Relaxed structures: Ta2NbCN2

In Ta2NbCN2, every Nb atom was replaced by V or Mo. Each began in the structure of Ta2NbCN2, and the atoms and the lattice relaxed within its symmetry.

Ta2MoCN2 (Amm2), relaxed in PBE (ABINIT):
{"group": "Amm2", "cell": {"a": 2.9, "b": 9.167, "c": 5.18}, "sites": [["C", "2a", 0, 0, 0.3852], ["Mo", "2a", 0, 0, 0.9963], ["N", "4d", 0, 0.1932, 0.8091], ["Ta", "4e", 0.5, 0.1655, 0.5001]]}
